Relaxed structures: Cu5Si10GeP14

A second Ge atom was put on P sites at different distances from the first, in Ge-doped CuSi2P3. All runs used one cell of 30 atoms, in which the atoms and the lattice relaxed.

Cu5Si10GeP14 (Cm), relaxed in r2SCAN:
{"group": "Cm", "cell": {"a": 12.154, "b": 11.123, "c": 9.028, "beta": 117.62}, "sites": [["Cu", "2a", 0.0015, 0, 0.0018], ["Cu", "2a", 0.115, 0.5, 0.4056], ["Cu", "2a", 0.2003, 0, 0.7989], ["Cu", "2a", 0.2975, 0.5, 0.1999], ["Cu", "2a", 0.4028, 0, 0.6194], ["Ge", "2a", 0.4094, 0, 0.3636], ["P", "2a", 0.0958, 0.5, 0.1468], ["P", "2a", 0.2, 0, 0.5471], ["P", "2a", 0.3004, 0.5, 0.9506], ["P", "2a", 0.4998, 0.5, 0.7496], ["P", "4b", 0.0017, 0.3323, 0.7532], ["P", "4b", 0.0992, 0.1676, 0.1492], ["P", "4b", 0.202, 0.3321, 0.5503], ["P", "4b", 0.2972, 0.1677, 0.9476], ["P", "4b", 0.3993, 0.336, 0.3488], ["Si", "4b", 0.0013, 0.3349, 0.0059], ["Si", "4b", 0.1032, 0.1637, 0.4044], ["Si", "4b", 0.2048, 0.3373, 0.8056], ["Si", "4b", 0.3035, 0.1661, 0.2056], ["Si", "4b", 0.4053, 0.3359, 0.606]]}

Cu5Si10GeP14 (Cm), relaxed in PBEsol:
{"group": "Cm", "cell": {"a": 12.091, "b": 11.101, "c": 8.986, "beta": 117.41}, "sites": [["Cu", "2a", 0.0015, 0, 0.0015], ["Cu", "2a", 0.117, 0.5, 0.4068], ["Cu", "2a", 0.2005, 0, 0.7979], ["Cu", "2a", 0.2963, 0.5, 0.2], ["Cu", "2a", 0.4034, 0, 0.6216], ["Ge", "2a", 0.411, 0, 0.3659], ["P", "2a", 0.001, 0, 0.751], ["P", "2a", 0.0955, 0.5, 0.1478], ["P", "2a", 0.2011, 0, 0.5475], ["P", "2a", 0.3019, 0.5, 0.9532], ["P", "4b", 0.0015, 0.333, 0.7527], ["P", "4b", 0.0985, 0.1664, 0.148], ["P", "4b", 0.2017, 0.3325, 0.5498], ["P", "4b", 0.2961, 0.1665, 0.9462], ["P", "4b", 0.3983, 0.3371, 0.3473], ["Si", "4b", 0.0009, 0.3345, 0.0059], ["Si", "4b", 0.1029, 0.1637, 0.4041], ["Si", "4b", 0.2052, 0.3374, 0.8061], ["Si", "4b", 0.3036, 0.1661, 0.2055], ["Si", "4b", 0.4056, 0.3358, 0.6059]]}

Cu5Si10GeP14 (Cm), relaxed in r2SCAN+D3(BJ)-ATM:
{"group": "Cm", "cell": {"a": 12.104, "b": 11.085, "c": 8.992, "beta": 117.58}, "sites": [["Cu", "2a", 0.0015, 0, 0.0019], ["Cu", "2a", 0.1155, 0.5, 0.4061], ["Cu", "2a", 0.2005, 0, 0.7988], ["Cu", "2a", 0.2973, 0.5, 0.2002], ["Cu", "2a", 0.403, 0, 0.6197], ["Ge", "2a", 0.4095, 0, 0.3637], ["P", "2a", 0.0956, 0.5, 0.1469], ["P", "2a", 0.2001, 0, 0.547], ["P", "2a", 0.3005, 0.5, 0.9511], ["P", "2a", 0.5, 0.5, 0.7498], ["P", "4b", 0.0017, 0.3323, 0.7531], ["P", "4b", 0.0991, 0.1675, 0.1491], ["P", "4b", 0.2021, 0.332, 0.5504], ["P", "4b", 0.2971, 0.1676, 0.9474], ["P", "4b", 0.3992, 0.3361, 0.3487], ["Si", "4b", 0.0012, 0.3349, 0.0058], ["Si", "4b", 0.1031, 0.1637, 0.4043], ["Si", "4b", 0.2048, 0.3373, 0.8057], ["Si", "4b", 0.3034, 0.1661, 0.2054], ["Si", "4b", 0.4054, 0.3359, 0.6059]]}

Cu5Si10Ge2P13 (Cm), close pair, relaxed in r2SCAN:
{"group": "Cm", "cell": {"a": 12.025, "b": 11.235, "c": 8.973, "beta": 116.01}, "sites": [["Cu", "2a", 0.127, 0.5, 0.4374], ["Cu", "2a", 0.2022, 0, 0.7967], ["Cu", "2a", 0.3029, 0.5, 0.2124], ["Cu", "2a", 0.4083, 0, 0.6075], ["Cu", "2a", 0.4968, 0.5, 0.0016], ["Ge", "2a", 0.089, 0.5, 0.1607], ["Ge", "2a", 0.4132, 0, 0.3424], ["P", "2a", 0.204, 0, 0.542], ["P", "2a", 0.293, 0.5, 0.9537], ["P", "2a", 0.4997, 0.5, 0.7491], ["P", "4b", 0.0984, 0.1645, 0.147], ["P", "4b", 0.2056, 0.3277, 0.5566], ["P", "4b", 0.2937, 0.1707, 0.9426], ["P", "4b", 0.4009, 0.335, 0.3497], ["P", "4b", 0.4985, 0.1677, 0.7496], ["Si", "4b", 0.1049, 0.163, 0.4041], ["Si", "4b", 0.2016, 0.3378, 0.8069], ["Si", "4b", 0.3024, 0.1688, 0.1997], ["Si", "4b", 0.4074, 0.3363, 0.6074], ["Si", "4b", 0.4975, 0.1702, 0.0028]]}

Cu5Si10Ge2P13 (Cm), close pair, relaxed in PBEsol:
{"group": "Cm", "cell": {"a": 11.967, "b": 11.211, "c": 8.933, "beta": 115.84}, "sites": [["Cu", "2a", 0.1299, 0.5, 0.4403], ["Cu", "2a", 0.2023, 0, 0.7959], ["Cu", "2a", 0.302, 0.5, 0.2134], ["Cu", "2a", 0.4086, 0, 0.6073], ["Cu", "2a", 0.4962, 0.5, 0.0013], ["Ge", "2a", 0.0884, 0.5, 0.162], ["Ge", "2a", 0.4155, 0, 0.3435], ["P", "2a", 0.0011, 0, 0.751], ["P", "2a", 0.2051, 0, 0.5428], ["P", "2a", 0.2941, 0.5, 0.9565], ["P", "4b", 0.0975, 0.1633, 0.1454], ["P", "4b", 0.2056, 0.3274, 0.5565], ["P", "4b", 0.2924, 0.1694, 0.9409], ["P", "4b", 0.3998, 0.3357, 0.3483], ["P", "4b", 0.4977, 0.1664, 0.7485], ["Si", "4b", 0.1047, 0.1628, 0.4037], ["Si", "4b", 0.2017, 0.338, 0.8076], ["Si", "4b", 0.3026, 0.1684, 0.1998], ["Si", "4b", 0.4081, 0.3362, 0.6077], ["Si", "4b", 0.4972, 0.1703, 0.0028]]}

Cu5Si10Ge2P13 (Cm), close pair, relaxed in r2SCAN+D3(BJ)-ATM:
{"group": "Cm", "cell": {"a": 11.974, "b": 11.195, "c": 8.937, "beta": 115.96}, "sites": [["Cu", "2a", 0.128, 0.5, 0.4385], ["Cu", "2a", 0.2024, 0, 0.7967], ["Cu", "2a", 0.302, 0.5, 0.213], ["Cu", "2a", 0.4087, 0, 0.6067], ["Cu", "2a", 0.4967, 0.5, 0.0017], ["Ge", "2a", 0.088, 0.5, 0.1609], ["Ge", "2a", 0.4139, 0, 0.3416], ["P", "2a", 0.2043, 0, 0.542], ["P", "2a", 0.2931, 0.5, 0.9545], ["P", "2a", 0.4999, 0.5, 0.7494], ["P", "4b", 0.0983, 0.1644, 0.1468], ["P", "4b", 0.2057, 0.3274, 0.5567], ["P", "4b", 0.2934, 0.1705, 0.9422], ["P", "4b", 0.4007, 0.3351, 0.3496], ["P", "4b", 0.4984, 0.1674, 0.7493], ["Si", "4b", 0.1048, 0.1628, 0.4041], ["Si", "4b", 0.2016, 0.3379, 0.8071], ["Si", "4b", 0.3024, 0.1688, 0.1997], ["Si", "4b", 0.4076, 0.3363, 0.6075], ["Si", "4b", 0.4974, 0.1703, 0.0027]]}

Cu5Si10Ge2P13 (Cm), far pair, relaxed in r2SCAN:
{"group": "Cm", "cell": {"a": 12.049, "b": 11.227, "c": 8.989, "beta": 116.3}, "sites": [["Cu", "2a", 0.014, 0, 0.0087], ["Cu", "2a", 0.1191, 0.5, 0.4018], ["Cu", "2a", 0.1971, 0, 0.7976], ["Cu", "2a", 0.2966, 0.5, 0.2237], ["Cu", "2a", 0.4057, 0, 0.6183], ["Ge", "2a", 0.3056, 0.5, 0.9657], ["Ge", "2a", 0.4102, 0, 0.3582], ["P", "2a", 0.0927, 0.5, 0.1401], ["P", "2a", 0.2011, 0, 0.5456], ["P", "2a", 0.4939, 0.5, 0.7471], ["P", "4b", 0.1013, 0.1689, 0.1494], ["P", "4b", 0.1988, 0.3307, 0.5476], ["P", "4b", 0.2955, 0.1655, 0.9443], ["P", "4b", 0.4009, 0.3347, 0.3519], ["P", "4b", 0.4998, 0.1693, 0.7508], ["Si", "4b", 0.1044, 0.1626, 0.4042], ["Si", "4b", 0.2031, 0.3344, 0.8043], ["Si", "4b", 0.3051, 0.1676, 0.2037], ["Si", "4b", 0.4024, 0.3349, 0.6061], ["Si", "4b", 0.4995, 0.1669, 0.0026]]}

Cu5Si10Ge2P13 (Cm), far pair, relaxed in PBEsol:
{"group": "Cm", "cell": {"a": 11.976, "b": 11.204, "c": 8.944, "beta": 115.99}, "sites": [["Cu", "2a", 0.0158, 0, 0.0094], ["Cu", "2a", 0.1225, 0.5, 0.4018], ["Cu", "2a", 0.1961, 0, 0.797], ["Cu", "2a", 0.2951, 0.5, 0.2274], ["Cu", "2a", 0.4063, 0, 0.6196], ["Ge", "2a", 0.3078, 0.5, 0.9704], ["Ge", "2a", 0.413, 0, 0.3601], ["P", "2a", 0.0912, 0.5, 0.1386], ["P", "2a", 0.2024, 0, 0.5471], ["P", "2a", 0.4937, 0.5, 0.7477], ["P", "4b", 0.1011, 0.1681, 0.1486], ["P", "4b", 0.198, 0.3313, 0.5467], ["P", "4b", 0.2938, 0.1646, 0.9421], ["P", "4b", 0.4, 0.3355, 0.3505], ["P", "4b", 0.4995, 0.1685, 0.7497], ["Si", "4b", 0.1044, 0.1624, 0.4044], ["Si", "4b", 0.2037, 0.3352, 0.8051], ["Si", "4b", 0.3057, 0.1673, 0.2036], ["Si", "4b", 0.4023, 0.3346, 0.6059], ["Si", "4b", 0.4986, 0.1675, 0.002]]}

Cu5Si10Ge2P13 (Cm), far pair, relaxed in r2SCAN+D3(BJ)-ATM:
{"group": "Cm", "cell": {"a": 12.0, "b": 11.186, "c": 8.955, "beta": 116.27}, "sites": [["Cu", "2a", 0.0145, 0, 0.0088], ["Cu", "2a", 0.1195, 0.5, 0.402], ["Cu", "2a", 0.1969, 0, 0.7977], ["Cu", "2a", 0.2964, 0.5, 0.224], ["Cu", "2a", 0.406, 0, 0.6184], ["Ge", "2a", 0.306, 0.5, 0.9662], ["Ge", "2a", 0.4104, 0, 0.3583], ["P", "2a", 0.0924, 0.5, 0.1399], ["P", "2a", 0.2013, 0, 0.546], ["P", "2a", 0.4937, 0.5, 0.747], ["P", "4b", 0.1013, 0.1688, 0.1493], ["P", "4b", 0.1987, 0.3307, 0.5476], ["P", "4b", 0.2953, 0.1654, 0.9441], ["P", "4b", 0.4008, 0.3348, 0.3517], ["P", "4b", 0.4998, 0.1693, 0.7507], ["Si", "4b", 0.1043, 0.1625, 0.4043], ["Si", "4b", 0.2031, 0.3345, 0.8044], ["Si", "4b", 0.3051, 0.1676, 0.2036], ["Si", "4b", 0.4024, 0.3348, 0.6059], ["Si", "4b", 0.4994, 0.167, 0.0025]]}
